Relaxed structures: Ti5NiGa4

Films of Ti5NiGa4 with (110) faces were cut to different thicknesses. Each has the bulk's composition, and bare surfaces. Indices refer to the conventional cell of the ordered crystal (P4/mmm). The in-plane lattice was held at the bulk's, and all atoms relaxed.

Ti5NiGa4 (P4/mmm), relaxed in PBEsol:
{"group": "P4/mmm", "cell": {"a": 2.769, "c": 19.108}, "sites": [["Ga", "2h", 0.5, 0.5, 0.103], ["Ga", "2h", 0.5, 0.5, 0.3087], ["Ni", "1d", 0.5, 0.5, 0.5], ["Ti", "1a", 0, 0, 0], ["Ti", "2g", 0, 0, 0.2059], ["Ti", "2g", 0, 0, 0.4114]]}

The (110) surface of Ti5NiGa4 (P4/mmm), 3.9 Å film, spin-polarized, relaxed in r2SCAN:
20
Lattice="19.2393 0 0 0 3.9437 0 0 0 14.9579" pbc="T T F"
Ga 2.001 0 6.526
Ga 5.985 0 6.507
Ga 13.254 0 6.507
Ga 17.238 0 6.526
Ti 0 1.972 6.53
Ti 3.996 1.972 6.53
Ti 7.943 1.972 6.461
Ti 11.296 1.972 6.461
Ti 15.243 1.972 6.53
Ni 9.62 0 6.755
Ni 9.62 1.972 8.203
Ti 0 0 8.428
Ti 3.996 0 8.428
Ti 15.243 0 8.428
Ga 2.001 1.972 8.432
Ga 17.238 1.972 8.432
Ti 7.943 0 8.497
Ti 11.296 0 8.497
Ga 5.985 1.972 8.451
Ga 13.254 1.972 8.451

The (110) surface of Ti5NiGa4 (P4/mmm), 3.9 Å film, spin-polarized, relaxed in PBEsol:
20
Lattice="19.1074 0 0 0 3.9158 0 0 0 14.9579" pbc="T T F"
Ga 1.978 0 6.52
Ga 5.92 0 6.505
Ga 13.188 0 6.505
Ga 17.129 0 6.52
Ti 0 1.958 6.525
Ti 3.952 1.958 6.524
Ti 7.881 1.958 6.48
Ti 11.227 1.958 6.48
Ti 15.155 1.958 6.524
Ni 9.554 0 6.769
Ni 9.554 1.958 8.189
Ti 0 0 8.433
Ti 3.952 0 8.433
Ti 15.155 0 8.433
Ga 1.978 1.958 8.438
Ga 17.129 1.958 8.438
Ti 7.881 0 8.478
Ti 11.227 0 8.478
Ga 5.92 1.958 8.453
Ga 13.188 1.958 8.453

The (110) surface of Ti5NiGa4 (P4/mmm), 5.9 Å film, relaxed in r2SCAN:
30
Lattice="19.2393 0 0 0 3.9437 0 0 0 16.9158" pbc="T T F"
Ga 1.971 0 6.448
Ga 5.911 0 6.426
Ga 13.329 0 6.426
Ga 17.269 0 6.448
Ti 0 1.972 6.481
Ti 3.939 1.972 6.468
Ti 8.024 1.972 6.527
Ti 11.216 1.972 6.527
Ti 15.301 1.972 6.468
Ni 9.62 0 6.723
Ti 0 0 8.458
Ti 3.974 0 8.458
Ti 7.828 0 8.458
Ti 11.411 0 8.458
Ti 15.265 0 8.458
Ga 1.977 1.972 8.458
Ga 5.914 1.972 8.458
Ni 9.62 1.972 8.458
Ga 13.326 1.972 8.458
Ga 17.262 1.972 8.458
Ni 9.62 0 10.193
Ti 0 1.972 10.435
Ti 3.939 1.972 10.448
Ti 8.024 1.972 10.389
Ti 11.216 1.972 10.389
Ti 15.301 1.972 10.448
Ga 1.971 0 10.468
Ga 5.911 0 10.49
Ga 13.329 0 10.49
Ga 17.269 0 10.468

The (110) surface of Ti5NiGa4 (P4/mmm), 5.9 Å film, relaxed in PBEsol:
30
Lattice="19.1074 0 0 0 3.9158 0 0 0 16.9158" pbc="T T F"
Ga 5.874 0 6.436
Ga 13.234 0 6.436
Ga 1.962 0 6.468
Ga 17.146 0 6.468
Ti 0 1.958 6.521
Ti 3.917 1.958 6.5
Ti 7.963 1.958 6.543
Ti 11.145 1.958 6.543
Ti 15.19 1.958 6.5
Ni 9.554 0 6.723
Ti 0 0 8.458
Ti 3.959 0 8.458
Ti 7.778 0 8.458
Ti 11.329 0 8.458
Ti 15.148 0 8.458
Ga 1.971 1.958 8.458
Ga 5.883 1.958 8.458
Ni 9.554 1.958 8.458
Ga 13.225 1.958 8.458
Ga 17.136 1.958 8.458
Ni 9.554 0 10.192
Ga 1.962 0 10.448
Ga 17.146 0 10.448
Ti 0 1.958 10.395
Ti 3.917 1.958 10.416
Ti 7.963 1.958 10.373
Ti 11.145 1.958 10.373
Ti 15.19 1.958 10.416
Ga 5.874 0 10.48
Ga 13.234 0 10.48

The (110) surface of Ti5NiGa4 (P4/mmm), 7.8 Å film, relaxed in r2SCAN:
40
Lattice="19.2393 0 0 0 3.9437 0 0 0 18.8737" pbc="T T F"
Ga 1.97 0 6.445
Ga 5.935 0 6.417
Ga 13.304 0 6.417
Ga 17.269 0 6.445
Ti 0 1.972 6.497
Ti 3.93 1.972 6.461
Ti 8.062 1.972 6.493
Ti 11.177 1.972 6.493
Ti 15.309 1.972 6.461
Ni 9.62 0 6.775
Ga 5.92 1.972 8.348
Ga 13.319 1.972 8.348
Ga 1.985 1.972 8.406
Ga 17.255 1.972 8.406
Ti 0 0 8.472
Ti 3.984 0 8.451
Ti 7.833 0 8.48
Ti 11.406 0 8.48
Ti 15.255 0 8.451
Ni 9.62 1.972 8.48
Ni 9.62 0 10.393
Ti 0 1.972 10.402
Ti 3.984 1.972 10.423
Ti 7.833 1.972 10.394
Ti 11.406 1.972 10.394
Ti 15.255 1.972 10.423
Ga 1.985 0 10.468
Ga 5.92 0 10.525
Ga 13.319 0 10.525
Ga 17.255 0 10.468
Ni 9.62 1.972 12.098
Ti 0 0 12.377
Ti 3.93 0 12.413
Ti 8.062 0 12.381
Ti 11.177 0 12.381
Ti 15.309 0 12.413
Ga 1.97 1.972 12.429
Ga 17.269 1.972 12.429
Ga 5.935 1.972 12.457
Ga 13.304 1.972 12.457

The (110) surface of Ti5NiGa4 (P4/mmm), 7.8 Å film, relaxed in PBEsol:
40
Lattice="19.1074 0 0 0 3.9158 0 0 0 18.8737" pbc="T T F"
Ga 5.889 0 6.43
Ga 13.218 0 6.43
Ga 1.956 0 6.464
Ga 17.152 0 6.464
Ti 0 1.958 6.53
Ti 3.902 1.958 6.493
Ti 7.997 1.958 6.515
Ti 11.111 1.958 6.515
Ti 15.206 1.958 6.493
Ni 9.554 0 6.788
Ga 1.971 1.958 8.42
Ga 5.88 1.958 8.362
Ga 13.228 1.958 8.362
Ga 17.136 1.958 8.42
Ti 0 0 8.481
Ti 3.957 0 8.46
Ti 7.778 0 8.486
Ti 11.329 0 8.486
Ti 15.151 0 8.46
Ni 9.554 1.958 8.49
Ni 9.554 0 10.383
Ti 0 1.958 10.393
Ti 3.957 1.958 10.413
Ti 7.778 1.958 10.388
Ti 11.329 1.958 10.388
Ti 15.151 1.958 10.413
Ga 1.971 0 10.454
Ga 5.88 0 10.512
Ga 13.228 0 10.512
Ga 17.136 0 10.454
Ni 9.554 1.958 12.086
Ti 0 0 12.344
Ti 3.902 0 12.381
Ti 7.997 0 12.359
Ti 11.111 0 12.359
Ti 15.206 0 12.381
Ga 1.956 1.958 12.41
Ga 5.889 1.958 12.444
Ga 13.218 1.958 12.444
Ga 17.152 1.958 12.41
